Relaxed structures: Y3Fe4Si4

One point defect at a time was put into Y3Fe4Si4: Y-on-Fe antisite; Y vacancy; Xe interstitial. The perfect cell has 33 atoms. Its lattice was held, and the atoms relaxed.

Y3Fe4Si4 (I-43m), relaxed in r2SCAN:
{"group": "I-43m", "cell": {"a": 7.076}, "sites": [["Fe", "8c", 0.1285, 0.1285, 0.1285], ["Si", "8c", 0.1889, 0.1889, 0.8111], ["Y", "6b", 0, 0, 0.5]]}

Y3Fe4Si4 (I-43m), relaxed in PBEsol:
{"group": "I-43m", "cell": {"a": 7.034}, "sites": [["Fe", "8c", 0.127, 0.127, 0.873], ["Si", "8c", 0.1907, 0.1907, 0.1907], ["Y", "6b", 0, 0, 0.5]]}

Y3Fe4Si4 (I-43m), relaxed in r2SCAN+rVV10:
{"group": "I-43m", "cell": {"a": 7.059}, "sites": [["Fe", "8c", 0.1283, 0.1283, 0.8717], ["Si", "8c", 0.1892, 0.1892, 0.1892], ["Y", "6b", 0, 0, 0.5]]}

A neutral Y-on-Fe antisite in Y3Fe4Si4 (I-43m), 33-atom cell, relaxed in r2SCAN:
33
Lattice="0 7.076 0 7.076 0 0 3.538 3.538 -10.614" pbc="T T T"
Fe 4.452 9.7 -9.718
Y 9.772 4.38 -9.544
Si 5.358 4.763 -9.402
Si 9.389 8.794 -9.402
Si 5.748 8.404 -8.486
Si 8.242 5.91 -8.034
Fe 6.041 6.235 -7.941
Fe 7.917 8.111 -7.941
Y 6.846 3.568 -6.992
Y 3.508 7.306 -6.992
Y 3.441 3.635 -6.919
Fe 6.079 8.073 -6.17
Fe 7.878 6.274 -5.961
Si 5.625 5.826 -5.708
Si 8.326 8.526 -5.708
Si 4.814 2.262 -4.912
Si 2.128 4.948 -4.744
Fe 2.572 2.698 -4.471
Fe 4.378 4.504 -4.471
Y 7.017 3.593 -3.563
Y 3.483 7.135 -3.563
Y 6.953 7.199 -3.592
Fe 4.453 2.623 -2.722
Fe 2.637 4.439 -2.528
Si 2.207 2.236 -2.264
Si 4.84 4.869 -2.264
Si 5.732 1.344 -1.479
Si 1.254 5.822 -1.525
Fe 1.003 0.916 -0.935
Fe 6.16 6.073 -0.935
Y 0.574 3.506 -0.155
Y 3.57 6.502 -0.155
Y 3.884 3.192 -0.016

A neutral Y-on-Fe antisite in Y3Fe4Si4 (I-43m), 33-atom cell, relaxed in PBEsol:
33
Lattice="0 7.034 0 7.034 0 0 3.517 3.517 -10.5508" pbc="T T T"
Fe 4.414 9.654 -9.673
Y 9.705 4.363 -9.486
Si 5.338 4.733 -9.34
Si 9.335 8.73 -9.34
Si 5.702 8.366 -8.451
Si 8.203 5.866 -7.978
Fe 6.006 6.21 -7.883
Fe 7.858 8.062 -7.883
Y 6.827 3.55 -6.953
Y 3.484 7.241 -6.953
Y 3.435 3.599 -6.896
Fe 6.044 8.024 -6.146
Fe 7.812 6.256 -5.918
Si 5.579 5.777 -5.668
Si 8.291 8.489 -5.668
Si 4.795 2.239 -4.886
Si 2.104 4.93 -4.731
Fe 2.563 2.695 -4.435
Fe 4.339 4.471 -4.435
Y 6.898 7.17 -3.575
Y 6.978 3.579 -3.537
Y 3.455 7.09 -3.537
Fe 4.421 2.613 -2.713
Fe 2.636 4.398 -2.519
Si 2.185 2.207 -2.241
Si 4.827 4.849 -2.241
Si 5.694 1.34 -1.47
Si 1.253 5.781 -1.539
Fe 0.987 0.9 -0.928
Fe 6.134 6.047 -0.928
Y 0.577 3.484 -0.15
Y 3.55 6.457 -0.15
Y 3.871 3.163 -0.013

A neutral Y-on-Fe antisite in Y3Fe4Si4 (I-43m), 33-atom cell, relaxed in r2SCAN+rVV10:
33
Lattice="0 7.0593 0 7.0593 0 0 3.5297 3.5297 -10.589" pbc="T T T"
Fe 4.439 9.68 -9.696
Y 9.747 4.372 -9.516
Si 5.346 4.753 -9.378
Si 9.365 8.773 -9.378
Si 5.73 8.389 -8.466
Si 8.218 5.9 -8.023
Fe 6.022 6.224 -7.921
Fe 7.895 8.097 -7.921
Y 6.836 3.562 -6.972
Y 3.498 7.283 -6.972
Y 3.44 3.62 -6.909
Fe 6.065 8.054 -6.155
Fe 7.86 6.259 -5.951
Si 5.611 5.81 -5.692
Si 8.309 8.508 -5.692
Si 4.805 2.254 -4.899
Si 2.124 4.936 -4.738
Fe 2.569 2.691 -4.459
Fe 4.369 4.49 -4.459
Y 7.004 3.581 -3.555
Y 3.478 7.115 -3.555
Y 6.939 7.18 -3.583
Fe 4.444 2.615 -2.713
Fe 2.633 4.426 -2.524
Si 2.201 2.225 -2.257
Si 4.834 4.858 -2.257
Si 5.721 1.339 -1.474
Si 1.255 5.805 -1.523
Fe 1 0.911 -0.932
Fe 6.148 6.059 -0.932
Y 0.561 3.495 -0.158
Y 3.565 6.499 -0.158
Y 3.866 3.193 -0.018

A neutral Y vacancy in Y3Fe4Si4 (I-43m), 33-atom cell, relaxed in r2SCAN:
{"group": "I-42m", "cell": {"a": 7.076, "c": 21.228}, "sites": [["Fe", "8i", 0.1274, 0.1274, 0.6231], ["Fe", "8i", 0.1277, 0.1277, 0.9577], ["Fe", "8i", 0.1293, 0.1293, 0.292], ["Si", "8i", 0.1829, 0.1829, 0.4018], ["Si", "8i", 0.1863, 0.1863, 0.064], ["Si", "8i", 0.1889, 0.1889, 0.729], ["Y", "4c", 0, 0.5, 0], ["Y", "4e", 0, 0, 0.1685], ["Y", "8h", 0, 0.5, 0.1652]]}

A neutral Y vacancy in Y3Fe4Si4 (I-43m), 33-atom cell, relaxed in PBEsol:
{"group": "I-42m", "cell": {"a": 7.034, "c": 21.102}, "sites": [["Fe", "8i", 0.126, 0.126, 0.9581], ["Fe", "8i", 0.1262, 0.1262, 0.6239], ["Fe", "8i", 0.128, 0.128, 0.2927], ["Si", "8i", 0.1829, 0.1829, 0.4038], ["Si", "8i", 0.1887, 0.1887, 0.0644], ["Si", "8i", 0.1909, 0.1909, 0.7296], ["Y", "4c", 0, 0.5, 0], ["Y", "4e", 0, 0, 0.1684], ["Y", "8h", 0, 0.5, 0.1647]]}

A neutral Y vacancy in Y3Fe4Si4 (I-43m), 33-atom cell, relaxed in r2SCAN+rVV10:
{"group": "I-42m", "cell": {"a": 7.059, "c": 21.178}, "sites": [["Fe", "8i", 0.1273, 0.1273, 0.6231], ["Fe", "8i", 0.1275, 0.1275, 0.9577], ["Fe", "8i", 0.1291, 0.1291, 0.2921], ["Si", "8i", 0.1827, 0.1827, 0.4023], ["Si", "8i", 0.1867, 0.1867, 0.0641], ["Si", "8i", 0.1893, 0.1893, 0.7291], ["Y", "4c", 0, 0.5, 0], ["Y", "4e", 0, 0, 0.1686], ["Y", "8h", 0, 0.5, 0.1651]]}

A neutral Xe interstitial in Y3Fe4Si4 (I-43m), 33-atom cell, relaxed in r2SCAN:
34
Lattice="0 7.076 0 7.076 0 0 3.538 3.538 -10.614" pbc="T T T"
Y 3.639 7.168 -10.508
Fe 9.718 4.496 -9.687
Fe 4.495 9.823 -9.673
Si 9.232 9.307 -9.447
Si 4.87 4.962 -9.348
Si 8.204 5.744 -8.584
Si 5.966 8.425 -8.56
Fe 6.085 6.283 -7.988
Fe 8.167 7.929 -7.93
Y 3.714 9.015 -7.171
Y 6.057 3.727 -7.146
Y 3.475 5.896 -7.097
Xe 8.691 3.628 -6.4
Fe 7.904 5.951 -6.153
Fe 6.278 8.031 -6.161
Si 8.637 7.991 -5.668
Si 5.763 5.949 -5.527
Si 5.084 2.373 -4.782
Fe 4.398 4.533 -4.501
Si 2.272 5.386 -4.497
Fe 2.686 2.613 -4.398
Y 3.871 7.33 -3.46
Y 7.15 3.779 -3.443
Y 7.238 7.317 -3.43
Fe 4.529 2.771 -2.604
Fe 2.689 4.575 -2.551
Si 2.24 2.303 -2.188
Si 4.933 5.003 -2.244
Si 5.787 1.467 -1.287
Si 1.358 5.832 -1.28
Fe 6.209 6.265 -0.967
Fe 0.948 1.037 -0.907
Y 3.641 3.655 -0.109
Y 3.543 0.143 -0.042

A neutral Xe interstitial in Y3Fe4Si4 (I-43m), 33-atom cell, relaxed in PBEsol:
34
Lattice="0 7.034 0 7.034 0 0 3.517 3.517 -10.5508" pbc="T T T"
Y 3.623 7.138 -10.446
Fe 9.667 4.47 -9.626
Fe 4.468 9.782 -9.614
Si 9.17 9.252 -9.372
Si 4.867 4.962 -9.302
Si 8.134 5.69 -8.537
Si 5.959 8.415 -8.533
Fe 6.033 6.283 -7.927
Fe 8.129 7.876 -7.858
Y 5.999 3.724 -7.083
Y 3.432 5.836 -7.072
Y 3.712 8.925 -7.123
Xe 8.628 3.571 -6.386
Fe 7.829 5.905 -6.135
Fe 6.271 7.994 -6.124
Si 8.637 7.909 -5.596
Si 5.696 5.933 -5.478
Si 5.071 2.339 -4.749
Fe 4.351 4.487 -4.48
Si 2.239 5.372 -4.491
Fe 2.673 2.599 -4.371
Y 7.116 3.753 -3.446
Y 3.827 7.283 -3.422
Y 7.181 7.272 -3.403
Fe 4.495 2.763 -2.595
Fe 2.679 4.537 -2.548
Si 2.215 2.288 -2.166
Si 4.92 4.983 -2.238
Si 5.745 1.477 -1.278
Si 1.362 5.79 -1.282
Fe 6.178 6.235 -0.951
Fe 0.937 1.025 -0.9
Y 3.632 3.635 -0.112
Y 3.528 0.135 -0.047

A neutral Xe interstitial in Y3Fe4Si4 (I-43m), 33-atom cell, relaxed in r2SCAN+rVV10:
34
Lattice="0 7.0593 0 7.0593 0 0 3.5297 3.5297 -10.589" pbc="T T T"
Y 3.631 7.152 -10.488
Fe 9.697 4.483 -9.661
Fe 4.485 9.801 -9.651
Si 9.208 9.283 -9.422
Si 4.863 4.954 -9.326
Si 8.182 5.726 -8.565
Si 5.955 8.409 -8.545
Fe 6.069 6.273 -7.967
Fe 8.149 7.909 -7.907
Y 3.709 8.996 -7.153
Y 6.041 3.72 -7.126
Y 3.463 5.886 -7.083
Xe 8.669 3.617 -6.388
Fe 7.881 5.936 -6.14
Fe 6.268 8.014 -6.147
Si 8.625 7.968 -5.649
Si 5.744 5.938 -5.511
Si 5.075 2.362 -4.769
Fe 4.384 4.519 -4.492
Si 2.264 5.378 -4.49
Fe 2.679 2.608 -4.389
Y 7.135 3.769 -3.442
Y 3.858 7.311 -3.445
Y 7.217 7.3 -3.421
Fe 4.518 2.765 -2.598
Fe 2.684 4.563 -2.547
Si 2.232 2.298 -2.181
Si 4.925 4.991 -2.24
Si 5.772 1.466 -1.283
Si 1.357 5.817 -1.28
Fe 6.195 6.251 -0.964
Fe 0.945 1.034 -0.904
Y 3.634 3.646 -0.109
Y 3.535 0.141 -0.043
